Relaxed structures from a DFT study of interstitial Na in Si (Fd-3m)

They can include metastable forms and reference structures, such as a clean host or a free molecule. Learned potentials proposed many of the starting structures, and made any amorphous part.

A periodic cell (NaSi54, charge +1), relaxed in r2SCAN:
55
Lattice="8.1665 -8.1665 0 8.1665 0 8.1665 0 -8.1665 8.1665" pbc="T T T"
Si 7.481 -6.125 2.045
Si 4.764 -3.407 2.045
Si 1.986 -0.736 1.98
Si 8.848 -10.208 3.43
Si 6.121 -7.485 3.405
Si 3.404 -4.766 3.406
Si 7.478 -8.841 4.76
Si 4.764 -6.125 4.756
Si 10.161 -6.134 4.762
Si 2.048 -3.41 4.761
Si 7.479 -3.409 4.759
Si 4.756 -0.727 4.762
Si 8.857 -12.92 6.141
Si 6.135 -10.199 6.138
Si 11.556 -10.219 6.14
Si 3.406 -7.483 6.122
Si 8.835 -7.499 6.139
Si 6.121 -4.768 6.122
Si 7.488 -11.566 7.487
Si 10.202 -8.852 7.489
Si 4.766 -8.839 7.474
Si 2.051 -6.124 7.475
Si 7.476 -6.128 7.475
Si 12.929 -6.126 7.535
Si 4.761 -3.412 7.474
Si 10.161 -3.356 7.527
Si 7.534 -0.726 7.527
Si 8.846 -15.629 8.846
Si 11.561 -12.923 8.842
Si 3.426 -10.209 8.844
Si 14.268 -10.207 8.842
Si 6.131 -7.495 8.842
Si 8.848 -4.789 8.844
Si 6.134 -12.921 8.862
Si 8.845 -10.211 8.858
Si 11.557 -7.499 8.862
Si 7.545 -3.344 10.143
Si 10.208 -11.571 10.208
Si 7.485 -8.847 10.207
Si 12.93 -8.845 10.21
Si 4.764 -6.124 10.163
Si 10.212 -6.126 10.212
Si 11.483 -15.74 11.488
Si 14.382 -12.842 11.483
Si 8.838 -12.925 11.567
Si 6.131 -10.216 11.566
Si 11.562 -10.201 11.566
Si 8.855 -7.494 11.567
Na 12.93 -14.289 12.925
Si 12.939 -11.525 12.926
Si 10.215 -8.842 12.925
Si 7.533 -6.117 12.927
Si 8.847 -10.209 14.271
Si 14.364 -15.724 14.37
Si 11.496 -12.858 14.369

A periodic cell (NaSi128, charge +1), relaxed in r2SCAN:
129
Lattice="10.8887 -10.8887 0 10.8887 0 10.8887 0 -10.8887 10.8887" pbc="T T T"
Si 4.76 -3.403 2.043
Si 2.042 -0.685 2.043
Si 10.209 -8.848 2.052
Si 7.485 -6.124 2.052
Si 11.568 -12.929 3.405
Si 8.846 -10.207 3.409
Si 6.126 -7.487 3.409
Si 3.404 -4.765 3.405
Si 4.704 -0.74 4.706
Si 10.209 -11.569 4.765
Si 7.486 -8.847 4.768
Si 12.921 -8.848 4.764
Si 4.764 -6.125 4.765
Si 10.207 -6.127 4.766
Si 2.042 -3.403 4.761
Si 7.485 -3.412 4.764
Si 11.584 -15.638 6.136
Si 8.847 -12.926 6.126
Si 14.276 -12.945 6.137
Si 6.125 -10.208 6.127
Si 11.565 -10.208 6.126
Si 3.407 -7.486 6.126
Si 8.847 -7.486 6.127
Si 6.125 -4.768 6.126
Si 10.209 -14.283 7.487
Si 7.487 -11.567 7.487
Si 12.921 -11.571 7.487
Si 4.766 -8.847 7.488
Si 10.206 -8.848 7.488
Si 15.599 -8.847 7.487
Si 2.05 -6.124 7.487
Si 7.485 -6.128 7.488
Si 12.921 -6.124 7.488
Si 4.763 -3.412 7.487
Si 10.209 -3.412 7.488
Si 7.486 -0.734 7.487
Si 6.126 -12.925 8.848
Si 3.407 -10.207 8.848
Si 8.847 -10.208 8.849
Si 6.125 -7.486 8.849
Si 11.564 -7.487 8.848
Si 8.846 -4.768 8.848
Si 11.585 -18.364 8.858
Si 14.291 -15.652 8.852
Si 8.857 -15.637 8.858
Si 11.569 -12.931 8.852
Si 17.003 -12.946 8.858
Si 14.275 -10.219 8.859
Si 10.21 -17.012 10.212
Si 7.486 -14.283 10.211
Si 12.93 -14.292 10.21
Si 4.764 -11.569 10.209
Si 10.208 -11.569 10.209
Si 15.65 -11.572 10.212
Si 2.05 -8.848 10.211
Si 7.486 -8.847 10.207
Si 12.921 -8.847 10.211
Si 4.764 -6.126 10.209
Si 10.208 -6.125 10.209
Si 7.486 -3.412 10.211
Si 12.93 -3.403 10.214
Si 18.374 -8.848 10.263
Si 15.593 -6.066 10.269
Si 10.268 -0.741 10.269
Si 11.584 -21.087 11.585
Si 8.857 -18.364 11.586
Si 14.291 -18.371 11.57
Si 11.57 -15.651 11.572
Si 17.009 -15.652 11.57
Si 6.135 -15.638 11.585
Si 3.404 -12.929 11.569
Si 8.851 -12.93 11.571
Si 14.29 -12.932 11.572
Si 19.725 -12.945 11.586
Si 6.125 -10.208 11.566
Si 11.569 -10.212 11.57
Si 17.003 -10.219 11.587
Si 8.846 -7.486 11.566
Si 14.276 -7.497 11.585
Si 11.567 -4.766 11.569
Si 12.93 -17.013 12.932
Si 10.209 -14.292 12.932
Si 15.651 -14.292 12.932
Si 7.485 -11.571 12.923
Si 12.93 -11.57 12.932
Si 18.375 -11.57 12.941
Si 4.762 -8.848 12.923
Si 10.209 -8.847 12.923
Si 15.652 -8.847 12.941
Si 7.486 -6.124 12.923
Si 12.93 -6.122 12.932
Si 10.212 -3.403 12.932
Si 14.276 -21.086 14.277
Si 11.569 -18.371 14.292
Si 17.003 -18.364 14.276
Si 8.851 -15.653 14.293
Si 14.289 -15.651 14.291
Si 19.725 -15.637 14.278
Si 6.135 -12.945 14.277
Si 11.57 -12.932 14.291
Si 17.01 -12.93 14.292
Si 8.857 -10.219 14.276
Si 14.291 -10.212 14.293
Si 11.584 -7.497 14.278
Si 7.486 -8.847 15.6
Si 10.267 -6.066 15.595
Si 15.65 -17.012 15.652
Si 12.93 -14.292 15.654
Si 18.375 -14.282 15.653
Si 10.21 -11.571 15.652
Si 15.654 -11.568 15.655
Si 12.939 -8.847 15.653
Si 16.93 -21.18 16.932
Si 19.819 -18.291 16.932
Si 14.275 -18.364 17.004
Si 11.569 -15.653 17.01
Si 17.003 -15.636 17.004
Si 8.857 -12.947 17.004
Si 14.291 -12.93 17.011
Si 11.586 -10.219 17.004
Na 18.374 -19.736 18.375
Si 18.374 -16.96 18.376
Si 15.651 -14.282 18.377
Si 12.939 -11.57 18.377
Si 10.262 -8.848 18.376
Si 14.276 -15.637 19.726
Si 11.584 -12.945 19.726
Si 19.819 -21.18 19.821
Si 16.93 -18.292 19.82

A periodic cell (NaSi54, charge +1), relaxed in HSE06:
55
Lattice="8.1665 -8.1665 0 8.1665 0 8.1665 0 -8.1665 8.1665" pbc="T T T"
Si 7.482 -6.126 2.042
Si 4.763 -3.406 2.043
Si 1.994 -0.728 1.987
Si 8.847 -10.208 3.422
Si 6.123 -7.486 3.405
Si 3.404 -4.766 3.406
Si 7.48 -8.843 4.759
Si 4.764 -6.125 4.756
Si 10.156 -6.133 4.762
Si 2.047 -3.407 4.759
Si 7.481 -3.408 4.761
Si 4.756 -0.731 4.761
Si 8.858 -12.92 6.139
Si 6.136 -10.198 6.14
Si 11.558 -10.221 6.14
Si 3.405 -7.483 6.124
Si 8.833 -7.499 6.141
Si 6.121 -4.767 6.123
Si 7.489 -11.568 7.488
Si 10.204 -8.852 7.488
Si 4.763 -8.841 7.476
Si 2.048 -6.125 7.477
Si 7.478 -6.124 7.477
Si 12.929 -6.126 7.537
Si 4.764 -3.41 7.477
Si 10.168 -3.362 7.519
Si 7.526 -0.721 7.519
Si 8.845 -15.636 8.845
Si 11.561 -12.923 8.841
Si 3.419 -10.21 8.845
Si 14.273 -10.206 8.845
Si 6.133 -7.496 8.84
Si 8.849 -4.782 8.845
Si 6.134 -12.921 8.863
Si 8.845 -10.209 8.857
Si 11.557 -7.498 8.862
Si 10.207 -11.57 10.206
Si 7.485 -8.848 10.208
Si 12.93 -8.844 10.21
Si 4.765 -6.125 10.157
Si 10.212 -6.125 10.21
Si 7.536 -3.353 10.151
Si 11.488 -15.733 11.495
Si 14.374 -12.848 11.491
Si 8.836 -12.924 11.566
Si 6.131 -10.219 11.567
Si 11.561 -10.2 11.565
Si 8.857 -7.495 11.566
Na 12.93 -14.29 12.924
Si 12.937 -11.52 12.927
Si 10.214 -8.842 12.927
Si 7.537 -6.118 12.926
Si 8.847 -10.208 14.277
Si 14.358 -15.72 14.364
Si 11.501 -12.865 14.365

A periodic cell (NaSi54, net moment 1 μB), relaxed in HSE06:
55
Lattice="8.1665 -8.1665 0 8.1665 0 8.1665 0 -8.1665 8.1665" pbc="T T T"
Si 7.479 -6.124 2.041
Si 4.765 -3.409 2.04
Si 1.986 -0.736 1.975
Si 8.848 -10.208 3.432
Si 6.121 -7.485 3.408
Si 3.405 -4.767 3.409
Si 7.478 -8.841 4.756
Si 4.764 -6.125 4.756
Si 10.161 -6.133 4.758
Si 2.048 -3.411 4.758
Si 7.48 -3.408 4.756
Si 4.757 -0.727 4.759
Si 8.857 -12.921 6.143
Si 6.134 -10.199 6.14
Si 11.557 -10.218 6.142
Si 3.404 -7.485 6.125
Si 8.835 -7.498 6.141
Si 6.123 -4.766 6.126
Si 7.487 -11.568 7.484
Si 10.203 -8.851 7.485
Si 4.765 -8.839 7.473
Si 2.049 -6.125 7.474
Si 7.478 -6.127 7.473
Si 12.929 -6.126 7.526
Si 4.762 -3.411 7.473
Si 10.16 -3.356 7.523
Si 7.535 -0.728 7.522
Si 11.561 -12.923 8.846
Si 3.425 -10.212 8.849
Si 14.269 -10.205 8.847
Si 6.131 -7.494 8.846
Si 8.851 -4.788 8.849
Si 8.844 -15.63 8.85
Si 6.132 -12.923 8.863
Si 8.845 -10.211 8.859
Si 11.559 -7.497 8.863
Si 7.546 -3.344 10.138
Si 10.207 -11.571 10.205
Si 7.485 -8.848 10.204
Si 12.928 -8.843 10.206
Si 4.765 -6.123 10.163
Si 10.214 -6.127 10.208
Si 11.481 -15.742 11.493
Si 14.385 -12.838 11.49
Si 8.837 -12.925 11.57
Si 6.13 -10.217 11.569
Si 11.562 -10.201 11.569
Si 8.854 -7.494 11.569
Na 12.931 -14.29 12.924
Si 12.937 -11.525 12.923
Si 10.213 -8.843 12.921
Si 7.533 -6.118 12.924
Si 8.847 -10.209 14.276
Si 14.365 -15.727 14.377
Si 11.494 -12.857 14.377

A periodic cell (NaSi54, charge +1), relaxed in DD-RSH-CAM:
55
Lattice="8.1665 -8.1665 0 8.1665 0 8.1665 0 -8.1665 8.1665" pbc="T T T"
Si 7.481 -6.125 2.045
Si 4.764 -3.407 2.045
Si 1.986 -0.736 1.98
Si 8.848 -10.208 3.43
Si 6.121 -7.485 3.405
Si 3.404 -4.766 3.406
Si 7.478 -8.841 4.76
Si 4.764 -6.125 4.756
Si 10.161 -6.134 4.762
Si 2.048 -3.41 4.761
Si 7.479 -3.409 4.759
Si 4.756 -0.727 4.762
Si 8.857 -12.92 6.141
Si 6.135 -10.199 6.138
Si 11.556 -10.219 6.14
Si 3.406 -7.483 6.122
Si 8.835 -7.499 6.139
Si 6.121 -4.768 6.122
Si 7.488 -11.566 7.487
Si 10.202 -8.852 7.489
Si 4.766 -8.839 7.474
Si 2.051 -6.124 7.475
Si 7.476 -6.128 7.475
Si 12.929 -6.126 7.535
Si 4.761 -3.412 7.474
Si 10.161 -3.356 7.527
Si 7.534 -0.726 7.527
Si 8.846 -15.629 8.846
Si 11.561 -12.923 8.842
Si 3.426 -10.209 8.844
Si 14.268 -10.207 8.842
Si 6.131 -7.495 8.842
Si 8.848 -4.789 8.844
Si 6.134 -12.921 8.862
Si 8.845 -10.211 8.858
Si 11.557 -7.499 8.862
Si 7.545 -3.344 10.143
Si 10.208 -11.571 10.208
Si 7.485 -8.847 10.207
Si 12.93 -8.845 10.21
Si 4.764 -6.124 10.163
Si 10.212 -6.126 10.212
Si 11.483 -15.74 11.488
Si 14.382 -12.842 11.483
Si 8.838 -12.925 11.567
Si 6.131 -10.216 11.566
Si 11.562 -10.201 11.566
Si 8.855 -7.494 11.567
Na 12.93 -14.289 12.925
Si 12.939 -11.525 12.926
Si 10.215 -8.842 12.925
Si 7.533 -6.117 12.927
Si 8.847 -10.209 14.271
Si 14.364 -15.724 14.37
Si 11.496 -12.858 14.369

A periodic cell (NaSi54, net moment 1 μB), relaxed in DD-RSH-CAM:
55
Lattice="8.1665 -8.1665 0 8.1665 0 8.1665 0 -8.1665 8.1665" pbc="T T T"
Si 7.479 -6.124 2.041
Si 4.765 -3.409 2.04
Si 1.986 -0.736 1.975
Si 8.848 -10.208 3.432
Si 6.121 -7.485 3.408
Si 3.405 -4.767 3.409
Si 7.478 -8.841 4.756
Si 4.764 -6.125 4.756
Si 10.161 -6.133 4.758
Si 2.048 -3.411 4.758
Si 7.48 -3.408 4.756
Si 4.757 -0.727 4.759
Si 8.857 -12.921 6.143
Si 6.134 -10.199 6.14
Si 11.557 -10.218 6.142
Si 3.404 -7.485 6.125
Si 8.835 -7.498 6.141
Si 6.123 -4.766 6.126
Si 7.487 -11.568 7.484
Si 10.203 -8.851 7.485
Si 4.765 -8.839 7.473
Si 2.049 -6.125 7.474
Si 7.478 -6.127 7.473
Si 12.929 -6.126 7.526
Si 4.762 -3.411 7.473
Si 10.16 -3.356 7.523
Si 7.535 -0.728 7.522
Si 11.561 -12.923 8.846
Si 3.425 -10.212 8.849
Si 14.269 -10.205 8.847
Si 6.131 -7.494 8.846
Si 8.851 -4.788 8.849
Si 8.844 -15.63 8.85
Si 6.132 -12.923 8.863
Si 8.845 -10.211 8.859
Si 11.559 -7.497 8.863
Si 7.546 -3.344 10.138
Si 10.207 -11.571 10.205
Si 7.485 -8.848 10.204
Si 12.928 -8.843 10.206
Si 4.765 -6.123 10.163
Si 10.214 -6.127 10.208
Si 11.481 -15.742 11.493
Si 14.385 -12.838 11.49
Si 8.837 -12.925 11.57
Si 6.13 -10.217 11.569
Si 11.562 -10.201 11.569
Si 8.854 -7.494 11.569
Na 12.931 -14.29 12.924
Si 12.937 -11.525 12.923
Si 10.213 -8.843 12.921
Si 7.533 -6.118 12.924
Si 8.847 -10.209 14.276
Si 14.365 -15.727 14.377
Si 11.494 -12.857 14.377
